Relaxed structures: VNb3S4Se4

Biaxial strain was applied to VNb3S4Se4 in the (0001) plane. Positive strain is tensile. Indices refer to the conventional cell of the ordered crystal (P-3m1). The atoms and the rest of the lattice relaxed, so that the only stress is the imposed one.

VNb3S4Se4 (P-3m1), -2% biaxial strain in the (0001) plane, spin-polarized, relaxed in PBE+D3(BJ) (GPAW):
{"group": "P-3m1", "cell": {"a": 3.276, "c": 23.819}, "sites": [["Nb", "1a", 0, 0, 0], ["Nb", "2c", 0, 0, 0.2402], ["S", "2d", "1/3", "2/3", 0.066], ["S", "2d", "1/3", "2/3", 0.8251], ["Se", "2d", "1/3", "2/3", 0.314], ["Se", "2d", "1/3", "2/3", 0.5666], ["V", "1b", 0, 0, 0.5]]}

VNb3S4Se4 (P-3m1), -1% biaxial strain in the (0001) plane, spin-polarized, relaxed in PBE+D3(BJ) (GPAW):
{"group": "P-3m1", "cell": {"a": 3.309, "c": 23.681}, "sites": [["Nb", "1a", 0, 0, 0], ["Nb", "2c", 0, 0, 0.2409], ["S", "2d", "1/3", "2/3", 0.0658], ["S", "2d", "1/3", "2/3", 0.8242], ["Se", "2d", "1/3", "2/3", 0.3146], ["Se", "2d", "1/3", "2/3", 0.5664], ["V", "1b", 0, 0, 0.5]]}

VNb3S4Se4 (P-3m1), +1% biaxial strain in the (0001) plane, spin-polarized, relaxed in PBE+D3(BJ) (GPAW):
{"group": "P-3m1", "cell": {"a": 3.376, "c": 23.413}, "sites": [["Nb", "1a", 0, 0, 0], ["Nb", "2c", 0, 0, 0.242], ["S", "2d", "1/3", "2/3", 0.0653], ["S", "2d", "1/3", "2/3", 0.8226], ["Se", "2d", "1/3", "2/3", 0.3151], ["Se", "2d", "1/3", "2/3", 0.5661], ["V", "1b", 0, 0, 0.5]]}

VNb3S4Se4 (P-3m1), +2% biaxial strain in the (0001) plane, spin-polarized, relaxed in PBE+D3(BJ) (GPAW):
{"group": "P-3m1", "cell": {"a": 3.41, "c": 23.279}, "sites": [["Nb", "1a", 0, 0, 0], ["Nb", "2c", 0, 0, 0.2423], ["S", "2d", "1/3", "2/3", 0.065], ["S", "2d", "1/3", "2/3", 0.822], ["Se", "2d", "1/3", "2/3", 0.3153], ["Se", "2d", "1/3", "2/3", 0.5659], ["V", "1b", 0, 0, 0.5]]}

VNb3S4Se4 (P-3m1), +2% biaxial strain in the (0001) plane, other dimensions held, spin-polarized, relaxed in PBE+D3(BJ) (GPAW):
{"group": "P-3m1", "cell": {"a": 3.41, "c": 23.553}, "sites": [["Nb", "1a", 0, 0, 0], ["Nb", "2c", 0, 0, 0.2422], ["S", "2d", "1/3", "2/3", 0.0644], ["S", "2d", "1/3", "2/3", 0.8214], ["Se", "2d", "1/3", "2/3", 0.3145], ["Se", "2d", "1/3", "2/3", 0.5653], ["V", "1b", 0, 0, 0.5]]}
